Relaxed structures from a DFT study of Ir on Ga's site in ZnInGaO4 (R3m)

They can include metastable forms and reference structures, such as a clean host or a free molecule. Learned potentials proposed many of the starting structures, and made any amorphous part.

A periodic cell (Ga24In25IrO100Zn25, charge +2, atomic moments summing to 3.7 μB), relaxed in r2SCAN:
175
Lattice="-8.2766 -4.7785 8.5883 0 9.557 8.5883 -8.2766 4.7785 -8.5883" pbc="T T T"
Ga -9.929 3.824 -6.072
Ga -6.624 3.824 -6.072
O -8.276 4.778 -6.074
Ga -8.276 6.686 -6.071
O -9.933 3.822 -4.118
O -6.622 3.822 -4.119
O -8.277 6.69 -4.118
In -9.938 1.91 -3.056
In -6.616 1.911 -3.057
In -11.591 4.773 -3.056
In -8.276 4.778 -3.077
In -4.964 4.773 -3.058
In -9.93 7.651 -3.056
In -6.624 7.651 -3.056
In -13.247 1.909 -3.041
In -3.308 1.909 -3.041
In -8.278 10.517 -3.04
O -11.583 2.87 -1.983
O -8.277 2.876 -1.99
O -4.973 2.87 -1.983
O -9.923 5.728 -1.987
O -6.63 5.73 -1.99
O -8.277 8.595 -1.982
Zn -8.275 2.764 -0.07
Zn -10.023 5.786 -0.068
Zn -6.531 5.783 -0.07
Zn -11.6 2.86 -0.024
Zn -4.951 2.858 -0.026
Zn -8.277 8.615 -0.024
O -13.242 1.912 0.555
O -9.929 1.918 0.568
O -6.624 1.917 0.567
O -3.311 1.911 0.556
O -11.582 4.777 0.567
O -8.269 4.775 0.58
O -4.972 4.777 0.567
O -9.929 7.64 0.568
O -6.626 7.639 0.568
O -8.277 10.511 0.555
Ga -11.599 -0.966 2.523
Ga -8.277 -0.966 2.525
Ga -4.954 -0.966 2.523
O -13.246 -0.002 2.51
O -9.94 -0.018 2.504
O -6.613 -0.019 2.505
O -3.307 -0.003 2.511
Ga -13.261 1.9 2.521
Ga -9.989 1.861 2.536
Ga -6.564 1.861 2.535
Ga -3.291 1.899 2.522
O -8.278 2.8 2.498
O -14.901 2.865 2.51
O -11.6 2.859 2.506
O -4.952 2.858 2.506
O -1.651 2.865 2.511
Ga -14.912 4.772 2.523
Ga -11.656 4.753 2.538
Ir -8.271 4.776 2.517
Ga -4.894 4.753 2.535
Ga -1.641 4.773 2.523
O -13.26 5.735 2.506
O -3.291 5.736 2.504
O -9.986 5.763 2.49
O -6.563 5.767 2.499
Ga -13.251 7.65 2.525
Ga -9.945 7.716 2.537
Ga -6.607 7.718 2.536
Ga -3.302 7.65 2.525
O -11.597 8.615 2.506
O -8.277 8.615 2.506
O -4.955 8.616 2.504
Ga -11.589 10.527 2.523
Ga -8.277 10.534 2.521
Ga -4.964 10.527 2.523
O -9.932 11.471 2.51
O -6.622 11.472 2.51
O -8.277 4.778 4.44
O -11.588 -0.956 4.472
O -8.279 -0.953 4.472
O -4.967 -0.957 4.472
O -13.24 1.914 4.474
O -9.916 1.926 4.474
O -6.64 1.926 4.472
O -3.313 1.912 4.474
O -14.899 4.779 4.473
O -11.564 4.785 4.474
O -4.988 4.786 4.472
O -1.655 4.779 4.473
O -13.241 7.644 4.472
O -9.927 7.62 4.474
O -6.627 7.624 4.474
O -3.315 7.644 4.472
O -11.588 10.512 4.472
O -8.278 10.508 4.474
O -4.966 10.512 4.472
In -8.277 -2.875 5.544
In -6.62 -0.018 5.55
In -13.258 5.741 5.549
In -14.906 8.605 5.544
In -11.601 8.61 5.549
In -1.649 8.605 5.544
In -9.935 -0.017 5.55
In -8.278 2.815 5.62
In -11.591 2.865 5.552
In -4.963 2.864 5.551
In -3.295 5.741 5.55
In -9.977 5.759 5.624
In -6.578 5.76 5.619
In -8.277 8.604 5.552
In -4.954 8.611 5.55
O -9.932 -1.918 6.605
O -6.623 -1.917 6.605
O -8.278 0.927 6.624
O -11.586 0.957 6.604
O -4.97 0.958 6.604
O -13.239 3.824 6.604
O -9.909 3.835 6.601
O -6.644 3.835 6.599
O -3.315 3.824 6.604
O -14.904 6.693 6.604
O -11.613 6.704 6.625
O -8.277 6.662 6.601
O -4.943 6.704 6.624
O -1.652 6.693 6.606
O -13.249 9.56 6.604
O -9.932 9.552 6.604
O -6.623 9.554 6.604
O -3.306 9.559 6.605
Zn -9.927 -1.92 8.572
Zn -6.625 -1.92 8.572
Zn -8.276 0.939 8.597
Zn -11.569 0.956 8.571
Zn -4.982 0.956 8.571
Zn -13.234 3.837 8.573
Zn -9.932 3.821 8.59
Zn -6.621 3.822 8.589
Zn -3.319 3.837 8.571
Zn -14.904 6.698 8.571
Zn -11.602 6.698 8.597
Zn -8.276 6.689 8.59
Zn -4.952 6.697 8.597
Zn -1.651 6.698 8.572
Zn -9.941 9.541 8.572
Zn -6.613 9.54 8.571
Zn -13.253 9.558 8.571
Zn -3.301 9.557 8.572
O -8.277 -2.87 9.141
O -9.936 -0.011 9.144
O -6.616 -0.009 9.144
O -11.593 2.863 9.14
O -8.277 2.86 9.13
O -4.961 2.864 9.14
O -13.255 5.736 9.143
O -9.938 5.737 9.129
O -6.616 5.736 9.13
O -3.3 5.734 9.144
O -14.901 8.603 9.14
O -11.595 8.61 9.143
O -8.277 8.607 9.14
O -4.96 8.61 9.144
O -1.653 8.603 9.141
O -8.276 0.956 11.087
Ga -8.276 2.866 11.109
O -9.929 3.823 11.079
O -6.623 3.823 11.08
Ga -9.932 5.734 11.109
Ga -6.621 5.734 11.109
O -11.587 6.689 11.085
O -8.276 6.686 11.079
O -4.966 6.688 11.087
O -8.278 2.865 13.056
O -9.934 5.735 13.056
O -6.621 5.735 13.056
O -8.278 4.779 15.192
Zn -8.277 4.779 17.158

A periodic cell (Ga24In25IrO100Zn25, charge +4, atomic moments summing to 1.9 μB), relaxed in r2SCAN:
175
Lattice="-8.2766 -4.7785 8.5883 0 9.557 8.5883 -8.2766 4.7785 -8.5883" pbc="T T T"
Ga -9.924 3.821 -6.052
Ga -6.626 3.821 -6.052
O -8.275 4.771 -6.074
Ga -8.275 6.68 -6.055
O -9.934 3.817 -4.103
O -6.618 3.818 -4.102
O -8.276 6.686 -4.104
In -8.275 4.775 -3.065
In -9.926 7.65 -3.052
In -13.248 1.91 -3.021
In -9.938 1.912 -3.037
In -6.614 1.912 -3.037
In -3.304 1.91 -3.022
In -11.591 4.769 -3.047
In -4.962 4.77 -3.041
In -6.626 7.648 -3.045
In -8.277 10.516 -3.026
O -8.276 2.869 -1.976
O -9.932 5.732 -1.99
O -6.623 5.731 -1.982
O -8.277 8.589 -1.951
O -11.581 2.872 -1.948
O -4.971 2.871 -1.947
Zn -8.276 2.824 -0.054
Zn -10.001 5.771 -0.083
Zn -6.568 5.763 -0.067
Zn -11.6 2.86 0.003
Zn -4.949 2.862 0.004
Zn -8.274 8.606 0
O -8.285 4.795 0.543
O -13.252 1.904 0.557
O -9.912 1.92 0.607
O -6.638 1.922 0.606
O -3.298 1.902 0.556
O -11.565 4.794 0.619
O -4.983 4.792 0.613
O -9.935 7.616 0.62
O -6.616 7.62 0.615
O -8.277 10.516 0.555
Ga -11.601 -0.972 2.536
Ga -8.275 -0.97 2.534
Ga -4.95 -0.971 2.536
O -13.25 -0.018 2.504
O -9.942 -0.032 2.5
O -6.607 -0.029 2.499
O -3.3 -0.018 2.506
Ga -10.025 1.844 2.541
Ga -6.516 1.846 2.544
Ga -13.291 1.877 2.535
Ga -3.258 1.879 2.534
O -11.634 2.832 2.505
O -4.912 2.835 2.503
O -14.909 2.862 2.513
O -1.639 2.863 2.515
O -8.261 2.966 2.48
Ga -14.927 4.77 2.533
Ir -8.302 4.821 2.537
Ga -1.63 4.771 2.531
O -13.284 5.739 2.513
O -9.896 5.69 2.515
O -6.669 5.666 2.497
O -3.274 5.739 2.512
Ga -13.257 7.654 2.534
Ga -3.294 7.653 2.534
Ga -6.603 7.769 2.545
O -11.612 8.635 2.511
O -4.941 8.63 2.512
O -8.272 8.651 2.509
Ga -11.594 10.54 2.538
Ga -4.958 10.535 2.537
Ga -8.273 10.564 2.538
O -9.935 11.475 2.506
O -6.614 11.475 2.506
Ga -11.73 4.708 2.553
Ga -4.837 4.713 2.55
Ga -9.946 7.793 2.551
O -9.901 1.929 4.445
O -6.645 1.926 4.449
O -6.622 7.602 4.448
O -11.591 -0.961 4.481
O -8.275 -0.955 4.471
O -4.963 -0.962 4.481
O -13.244 1.906 4.484
O -3.308 1.906 4.483
O -14.906 4.775 4.484
O -11.556 4.794 4.454
O -8.274 4.778 4.513
O -4.991 4.791 4.456
O -1.648 4.777 4.482
O -13.241 7.645 4.475
O -9.931 7.601 4.451
O -3.31 7.645 4.474
O -11.589 10.521 4.486
O -8.276 10.513 4.487
O -4.964 10.521 4.485
In -8.276 -2.874 5.548
In -14.906 8.605 5.546
In -4.947 8.61 5.55
In -1.647 8.604 5.546
In -9.931 -0.019 5.552
In -6.62 -0.019 5.555
In -8.275 2.83 5.625
In -11.594 2.859 5.555
In -4.956 2.859 5.556
In -13.263 5.742 5.554
In -6.589 5.749 5.638
In -3.29 5.741 5.553
In -11.606 8.611 5.553
In -8.275 8.607 5.553
In -9.963 5.749 5.653
O -9.926 -1.916 6.613
O -6.625 -1.917 6.614
O -8.276 0.933 6.617
O -11.577 0.956 6.611
O -4.972 0.955 6.614
O -13.236 3.829 6.61
O -9.935 3.817 6.616
O -6.617 3.818 6.614
O -3.313 3.827 6.612
O -14.902 6.696 6.615
O -11.61 6.703 6.624
O -8.275 6.697 6.62
O -4.944 6.702 6.622
O -1.651 6.696 6.616
O -9.936 9.544 6.61
O -6.616 9.544 6.611
O -13.251 9.557 6.616
O -3.303 9.556 6.614
Zn -9.921 -1.917 8.573
Zn -6.63 -1.917 8.574
Zn -8.276 0.937 8.595
Zn -11.562 0.96 8.578
Zn -4.991 0.959 8.579
Zn -13.229 3.833 8.576
Zn -9.933 3.816 8.611
Zn -6.617 3.817 8.608
Zn -3.323 3.834 8.576
Zn -14.903 6.696 8.575
Zn -11.604 6.701 8.6
Zn -8.274 6.697 8.611
Zn -4.948 6.701 8.596
Zn -1.649 6.697 8.574
Zn -9.936 9.546 8.575
Zn -6.614 9.546 8.575
Zn -13.254 9.56 8.574
Zn -3.298 9.559 8.573
O -8.276 -2.881 9.145
O -9.936 -0.014 9.146
O -6.616 -0.014 9.147
O -11.598 2.863 9.147
O -8.275 2.861 9.129
O -4.953 2.862 9.147
O -13.257 5.736 9.139
O -9.94 5.742 9.121
O -6.61 5.74 9.123
O -3.296 5.736 9.139
O -14.905 8.599 9.138
O -11.596 8.613 9.137
O -8.276 8.615 9.14
O -4.955 8.612 9.137
O -1.647 8.599 9.139
O -8.277 0.96 11.082
Ga -8.275 2.868 11.118
O -9.926 3.827 11.069
O -6.624 3.827 11.07
Ga -9.929 5.733 11.12
Ga -6.621 5.733 11.12
O -11.584 6.688 11.068
O -8.275 6.684 11.06
O -4.967 6.689 11.07
O -8.276 2.866 13.059
O -9.934 5.737 13.058
O -6.619 5.737 13.059
O -8.276 4.779 15.201
Zn -8.276 4.782 17.159

A periodic cell (Ga24In25IrO100Zn25, charge -1, atomic moments summing to 1 μB), relaxed in r2SCAN:
175
Lattice="-8.2766 -4.7785 8.5883 0 9.557 8.5883 -8.2766 4.7785 -8.5883" pbc="T T T"
Ga -9.937 3.834 -6.051
Ga -6.632 3.834 -6.055
O -8.284 4.787 -6.078
Ga -8.284 6.694 -6.051
O -9.934 3.842 -4.094
O -6.636 3.836 -4.101
O -8.29 6.687 -4.094
In -13.251 1.917 -3.049
In -9.945 1.918 -3.043
In -6.628 1.925 -3.024
In -3.32 1.921 -3.025
In -11.575 4.785 -2.981
In -8.283 4.785 -2.995
In -4.976 4.783 -3.026
In -9.927 7.638 -2.982
In -6.629 7.659 -3.044
In -8.282 10.523 -3.048
O -11.605 2.857 -1.984
O -8.295 2.853 -1.977
O -4.971 2.875 -1.962
O -6.616 5.761 -1.979
O -8.272 8.627 -1.984
O -9.905 5.723 -1.88
Zn -6.622 0.011 0.025
Zn -3.313 0.005 -0.005
Zn -8.309 2.754 -0.017
Zn -11.632 2.855 -0.018
Zn -4.959 2.868 0.015
Zn -13.237 5.733 -0.004
Zn -3.316 5.734 0.026
Zn -6.542 5.816 -0.024
Zn -11.581 8.603 -0.004
Zn -8.285 8.651 -0.018
Zn -9.848 5.691 0.164
O -10.008 1.872 0.523
O -3.287 1.904 0.545
O -11.601 4.749 0.524
O -8.089 4.664 0.497
O -9.91 7.679 0.525
O -6.624 7.728 0.526
O -13.287 1.899 0.555
O -6.61 1.914 0.56
O -4.961 4.776 0.56
O -8.285 10.564 0.555
Ga -11.608 -0.971 2.528
Ga -8.269 -0.935 2.528
Ga -4.983 -0.931 2.535
O -13.252 0 2.514
O -9.965 -0.039 2.506
O -6.626 0.041 2.512
O -3.308 -0.007 2.51
Ga -13.283 1.912 2.529
Ga -10.073 1.851 2.537
Ga -3.267 1.89 2.541
Ga -6.634 2.026 2.529
O -8.448 2.654 2.507
O -4.873 2.814 2.534
O -14.92 2.878 2.522
O -11.653 2.87 2.504
O -1.644 2.874 2.511
Ir -7.784 4.529 2.506
Ga -5.055 4.731 2.53
Ga -14.909 4.789 2.527
Ga -11.591 4.795 2.51
Ga -1.678 4.786 2.535
O -13.265 5.736 2.507
O -3.339 5.725 2.51
O -10.062 5.814 2.452
O -6.493 6.012 2.521
Ga -13.237 7.646 2.525
Ga -9.945 7.646 2.511
Ga -3.321 7.637 2.53
Ga -6.636 7.818 2.539
O -11.597 8.626 2.508
O -8.31 8.667 2.504
O -4.945 8.661 2.505
Ga -11.6 10.523 2.527
Ga -8.296 10.558 2.531
Ga -4.958 10.551 2.529
O -9.951 11.49 2.521
O -6.623 11.484 2.514
O -11.607 -0.955 4.486
O -8.288 -0.945 4.478
O -4.96 -0.946 4.482
O -13.261 1.91 4.483
O -9.991 1.885 4.515
O -6.619 1.915 4.49
O -3.267 1.891 4.518
O -8.126 4.687 4.503
O -14.901 4.79 4.478
O -11.593 4.756 4.479
O -4.964 4.781 4.492
O -1.656 4.775 4.483
O -13.246 7.651 4.473
O -9.912 7.668 4.479
O -6.626 7.716 4.516
O -3.323 7.656 4.479
O -11.596 10.515 4.478
O -8.282 10.536 4.483
O -4.974 10.538 4.487
In -9.898 5.718 5.43
In -8.282 -2.861 5.545
In -6.618 0.002 5.535
In -4.958 2.865 5.542
In -13.233 5.74 5.543
In -3.307 5.736 5.538
In -14.9 8.606 5.547
In -11.584 8.595 5.542
In -1.66 8.609 5.544
In -9.951 -0.001 5.569
In -8.269 2.832 5.586
In -11.597 2.865 5.572
In -6.586 5.75 5.59
In -8.277 8.617 5.573
In -4.971 8.624 5.57
O -9.933 -1.91 6.612
O -6.631 -1.909 6.604
O -8.279 0.936 6.626
O -11.608 0.953 6.642
O -4.975 0.957 6.617
O -13.245 3.836 6.61
O -9.915 3.848 6.593
O -6.593 3.812 6.644
O -3.313 3.835 6.618
O -14.897 6.698 6.603
O -11.559 6.677 6.581
O -8.287 6.667 6.593
O -4.948 6.709 6.627
O -1.659 6.703 6.605
O -13.245 9.558 6.603
O -9.941 9.557 6.609
O -6.627 9.582 6.641
O -3.309 9.563 6.612
Zn -11.579 6.688 8.543
Zn -8.284 -4.77 8.577
Zn -9.932 -1.906 8.582
Zn -6.641 -1.901 8.573
Zn -8.282 0.96 8.593
Zn -9.934 3.836 8.565
Zn -6.611 3.822 8.595
Zn -13.232 3.863 8.578
Zn -14.901 6.71 8.571
Zn -8.284 6.689 8.565
Zn -4.97 6.7 8.595
Zn -1.671 6.709 8.573
Zn -9.959 9.53 8.577
Zn -13.255 9.556 8.571
O -8.281 -2.865 9.146
O -6.63 0.002 9.146
O -11.589 2.882 9.146
O -8.284 2.876 9.144
O -9.934 5.739 9.148
O -6.629 5.743 9.145
O -3.314 5.747 9.146
O -13.242 5.775 9.139
O -14.911 8.614 9.147
O -11.617 8.585 9.139
O -8.287 8.599 9.143
O -1.657 8.612 9.146
O -9.931 0.002 9.152
O -4.957 2.866 9.152
O -4.965 8.608 9.152
O -8.289 0.964 11.101
Ga -8.282 2.873 11.112
O -9.937 3.825 11.104
O -6.623 3.828 11.092
Ga -9.929 5.737 11.116
Ga -6.627 5.742 11.113
O -11.579 6.692 11.107
O -8.278 6.7 11.104
O -4.977 6.705 11.101
O -8.279 2.877 13.063
O -9.939 5.742 13.068
O -6.628 5.737 13.063
O -8.28 4.785 15.196

A periodic cell (Ga24In25IrO100Zn25, charge +1, atomic moments summing to 2.8 μB), relaxed in r2SCAN:
175
Lattice="-8.2766 -4.7785 8.5883 0 9.557 8.5883 -8.2766 4.7785 -8.5883" pbc="T T T"
Ga -9.932 3.824 -6.066
Ga -6.625 3.824 -6.067
O -8.278 4.778 -6.077
Ga -8.279 6.687 -6.067
O -9.936 3.824 -4.113
O -6.626 3.823 -4.115
O -8.282 6.689 -4.115
In -8.283 4.778 -3.056
In -4.965 4.776 -3.058
In -6.624 7.652 -3.058
In -13.247 1.91 -3.041
In -9.937 1.912 -3.044
In -6.622 1.915 -3.042
In -3.311 1.914 -3.036
In -11.59 4.777 -3.04
In -9.931 7.646 -3.038
In -8.275 10.515 -3.037
O -11.59 2.866 -1.983
O -8.281 2.872 -1.98
O -4.971 2.875 -1.977
O -9.929 5.731 -1.972
O -6.623 5.737 -1.999
O -8.273 8.599 -1.98
Zn -6.548 5.779 -0.074
Zn -8.283 2.815 -0.028
Zn -11.604 2.859 -0.02
Zn -4.961 2.865 -0.015
Zn -9.974 5.755 -0.015
Zn -8.278 8.612 -0.019
O -8.241 4.785 0.523
O -13.253 1.906 0.554
O -9.947 1.908 0.555
O -6.62 1.915 0.566
O -3.312 1.914 0.558
O -11.599 4.768 0.552
O -4.966 4.784 0.571
O -9.929 7.653 0.56
O -6.62 7.65 0.567
O -8.276 10.516 0.556
Ga -11.594 -0.96 2.524
Ga -8.277 -0.959 2.527
Ga -4.962 -0.959 2.527
O -13.246 -0.003 2.512
O -9.94 -0.014 2.507
O -6.619 -0.008 2.51
O -3.309 -0.002 2.511
Ga -13.26 1.903 2.522
Ga -9.985 1.878 2.531
Ga -6.605 1.89 2.529
Ga -3.299 1.901 2.527
O -8.315 2.801 2.489
O -14.904 2.867 2.512
O -11.607 2.859 2.504
O -4.957 2.861 2.509
O -1.654 2.866 2.51
Ga -14.902 4.777 2.524
Ga -11.63 4.758 2.529
Ir -8.159 4.816 2.52
Ga -4.879 4.754 2.536
Ga -1.633 4.773 2.527
O -13.254 5.734 2.508
O -9.991 5.738 2.464
O -3.278 5.74 2.512
O -6.506 5.814 2.525
Ga -13.244 7.646 2.526
Ga -9.94 7.666 2.527
Ga -6.603 7.745 2.535
Ga -3.299 7.653 2.529
O -11.591 8.606 2.51
O -8.281 8.616 2.508
O -4.945 8.63 2.507
Ga -11.588 10.516 2.526
Ga -8.281 10.53 2.525
Ga -4.96 10.537 2.527
O -9.934 11.472 2.51
O -6.622 11.471 2.51
O -11.59 -0.956 4.475
O -8.281 -0.953 4.476
O -4.967 -0.955 4.476
O -13.244 1.913 4.472
O -9.937 1.914 4.48
O -6.633 1.923 4.471
O -3.311 1.912 4.479
O -14.898 4.781 4.474
O -11.581 4.778 4.477
O -8.26 4.779 4.498
O -4.975 4.785 4.477
O -1.651 4.776 4.479
O -13.243 7.644 4.475
O -9.926 7.63 4.47
O -6.621 7.642 4.479
O -3.315 7.647 4.476
O -11.588 10.512 4.475
O -8.278 10.514 4.477
O -4.968 10.52 4.478
In -8.278 -2.87 5.548
In -6.622 -0.007 5.546
In -13.249 5.737 5.549
In -14.902 8.603 5.548
In -11.593 8.604 5.544
In -1.652 8.605 5.549
In -9.937 -0.007 5.552
In -8.277 2.839 5.585
In -11.593 2.866 5.553
In -4.966 2.866 5.552
In -9.954 5.749 5.582
In -3.299 5.739 5.553
In -6.591 5.753 5.618
In -8.279 8.605 5.551
In -4.959 8.613 5.556
O -9.933 -1.912 6.609
O -6.624 -1.913 6.606
O -8.278 0.942 6.616
O -11.593 0.956 6.611
O -4.973 0.959 6.605
O -13.245 3.823 6.609
O -9.921 3.831 6.606
O -6.626 3.827 6.616
O -3.314 3.826 6.608
O -14.899 6.692 6.607
O -11.598 6.697 6.615
O -8.276 6.684 6.614
O -4.947 6.703 6.626
O -1.653 6.693 6.609
O -13.245 9.557 6.605
O -9.934 9.552 6.604
O -6.623 9.558 6.61
O -3.308 9.561 6.61
Zn -9.93 -1.915 8.575
Zn -6.627 -1.914 8.573
Zn -11.57 0.958 8.574
Zn -8.275 0.951 8.585
Zn -4.977 0.956 8.574
Zn -13.232 3.84 8.575
Zn -9.929 3.825 8.584
Zn -6.62 3.821 8.591
Zn -3.315 3.83 8.577
Zn -14.901 6.697 8.574
Zn -11.591 6.696 8.584
Zn -8.278 6.692 8.591
Zn -4.957 6.696 8.598
Zn -1.654 6.695 8.577
Zn -9.939 9.547 8.573
Zn -13.249 9.555 8.571
Zn -6.619 9.551 8.579
Zn -3.307 9.559 8.578
O -8.279 -2.869 9.142
O -9.93 -0.005 9.145
O -6.622 -0.006 9.143
O -11.589 2.867 9.146
O -8.278 2.865 9.141
O -4.963 2.865 9.144
O -13.247 5.744 9.145
O -9.935 5.736 9.14
O -6.618 5.737 9.139
O -3.305 5.735 9.146
O -14.902 8.603 9.142
O -11.595 8.605 9.143
O -8.278 8.607 9.144
O -4.963 8.608 9.146
O -1.655 8.604 9.143
O -8.271 0.958 11.095
Ga -8.274 2.868 11.114
O -9.927 3.825 11.092
O -6.62 3.823 11.091
Ga -9.93 5.736 11.115
Ga -6.62 5.734 11.114
O -11.582 6.693 11.093
O -8.275 6.69 11.09
O -4.965 6.69 11.094
O -8.278 2.867 13.063
O -9.935 5.736 13.064
O -6.623 5.735 13.062
O -8.278 4.78 15.195
Zn -8.278 4.779 17.162

A periodic cell (Ga24In25IrO100Zn25, charge +3, atomic moments summing to 2.8 μB), relaxed in r2SCAN:
175
Lattice="-8.2766 -4.7785 8.5883 0 9.557 8.5883 -8.2766 4.7785 -8.5883" pbc="T T T"
Ga -9.916 3.819 -6.065
Ga -6.619 3.824 -6.065
O -8.269 4.777 -6.058
Ga -8.262 6.682 -6.064
O -9.928 3.817 -4.107
O -6.611 3.82 -4.109
O -8.267 6.694 -4.107
In -6.608 1.909 -3.059
In -11.587 4.771 -3.056
In -8.272 4.779 -3.082
In -4.955 4.772 -3.058
In -9.924 7.653 -3.056
In -13.248 1.916 -3.029
In -9.935 1.914 -3.048
In -3.299 1.906 -3.042
In -6.623 7.651 -3.048
In -8.282 10.519 -3.029
O -11.574 2.876 -1.956
O -8.265 2.875 -1.985
O -4.961 2.866 -1.977
O -9.927 5.735 -1.993
O -6.622 5.724 -1.983
O -8.275 8.59 -1.959
Zn -8.244 2.803 -0.072
Zn -6.561 5.738 -0.068
Zn -10.058 5.811 -0.088
Zn -4.916 2.839 -0.024
Zn -11.587 2.872 -0.002
Zn -8.278 8.606 -0.005
O -13.226 1.918 0.56
O -6.611 1.924 0.579
O -3.279 1.896 0.552
O -9.879 1.957 0.614
O -11.592 4.798 0.604
O -8.351 4.813 0.58
O -4.976 4.767 0.578
O -9.946 7.646 0.601
O -6.634 7.58 0.611
O -8.271 10.501 0.56
Ga -11.594 -0.96 2.524
Ga -8.272 -0.958 2.525
Ga -4.948 -0.963 2.525
O -13.242 -0.002 2.518
O -9.932 -0.002 2.506
O -6.604 -0.013 2.507
O -3.293 -0.017 2.52
Ga -13.262 1.895 2.527
Ga -9.983 1.876 2.544
Ga -6.498 1.856 2.54
Ga -3.242 1.875 2.523
O -4.894 2.828 2.508
O -14.893 2.867 2.517
O -11.601 2.86 2.516
O -8.147 2.943 2.501
O -1.629 2.865 2.519
Ga -4.866 4.704 2.538
Ga -14.931 4.771 2.53
Ir -8.37 4.822 2.533
Ga -1.642 4.77 2.525
O -6.637 5.588 2.494
O -13.293 5.748 2.514
O -3.295 5.726 2.505
O -9.986 5.777 2.513
Ga -3.307 7.644 2.525
Ga -13.264 7.661 2.531
Ga -6.619 7.708 2.542
O -11.621 8.642 2.514
O -8.276 8.624 2.515
O -4.966 8.603 2.505
Ga -11.595 10.549 2.53
Ga -8.269 10.543 2.526
Ga -4.964 10.521 2.524
O -9.927 11.469 2.518
O -6.616 11.473 2.518
Ga -11.72 4.743 2.553
Ga -9.964 7.785 2.551
O -9.873 1.958 4.446
O -6.632 7.574 4.445
O -11.577 -0.955 4.471
O -4.963 -0.954 4.478
O -8.271 -0.948 4.466
O -13.233 1.916 4.482
O -6.635 1.933 4.47
O -3.299 1.907 4.481
O -14.911 4.779 4.482
O -11.573 4.802 4.47
O -8.339 4.812 4.468
O -4.994 4.783 4.468
O -1.655 4.78 4.477
O -9.943 7.628 4.471
O -3.313 7.64 4.465
O -13.247 7.651 4.474
O -11.592 10.528 4.483
O -8.274 10.506 4.482
O -4.959 10.505 4.471
In -8.274 -2.872 5.542
In -9.925 -0.016 5.542
In -14.91 8.611 5.545
In -4.948 8.605 5.541
In -1.648 8.604 5.543
In -6.616 -0.016 5.552
In -8.27 2.829 5.644
In -11.591 2.871 5.551
In -4.949 2.859 5.556
In -13.274 5.749 5.558
In -6.586 5.75 5.64
In -3.294 5.741 5.551
In -11.613 8.626 5.559
In -8.28 8.606 5.551
In -9.992 5.772 5.665
O -9.924 -1.914 6.6
O -6.623 -1.912 6.61
O -8.277 0.931 6.619
O -11.568 0.964 6.594
O -4.969 0.959 6.613
O -13.241 3.828 6.613
O -9.928 3.83 6.612
O -6.632 3.831 6.607
O -3.314 3.828 6.611
O -14.911 6.7 6.611
O -11.631 6.717 6.633
O -8.279 6.685 6.611
O -4.945 6.704 6.617
O -1.654 6.694 6.609
O -6.617 9.539 6.593
O -13.256 9.567 6.612
O -9.933 9.558 6.614
O -3.303 9.554 6.6
Zn -9.9 -1.93 8.565
Zn -6.617 -1.922 8.575
Zn -8.285 0.936 8.597
Zn -11.567 0.953 8.564
Zn -5.008 0.967 8.579
Zn -13.243 3.824 8.58
Zn -9.941 3.823 8.611
Zn -6.63 3.83 8.608
Zn -3.338 3.859 8.577
Zn -14.903 6.699 8.576
Zn -11.613 6.706 8.611
Zn -8.278 6.7 8.61
Zn -4.95 6.708 8.596
Zn -1.643 6.696 8.575
Zn -6.604 9.538 8.564
Zn -3.279 9.542 8.565
Zn -13.251 9.561 8.577
Zn -9.932 9.558 8.582
O -8.259 -2.878 9.147
O -9.944 -0.019 9.14
O -6.626 -0.013 9.145
O -11.604 2.851 9.14
O -8.282 2.857 9.126
O -4.964 2.869 9.145
O -13.261 5.72 9.145
O -9.943 5.742 9.124
O -6.614 5.746 9.128
O -3.299 5.748 9.146
O -14.894 8.602 9.147
O -11.584 8.626 9.146
O -8.27 8.625 9.141
O -4.952 8.621 9.141
O -1.636 8.596 9.148
O -8.286 0.958 11.079
Ga -8.282 2.869 11.112
O -9.937 3.824 11.064
O -6.633 3.831 11.073
Ga -9.934 5.736 11.109
Ga -6.624 5.74 11.113
O -11.59 6.692 11.073
O -8.279 6.694 11.066
O -4.971 6.698 11.082
O -9.93 5.735 13.049
O -8.281 2.866 13.053
O -6.621 5.741 13.054
O -8.279 4.782 15.191
Zn -8.269 4.775 17.157
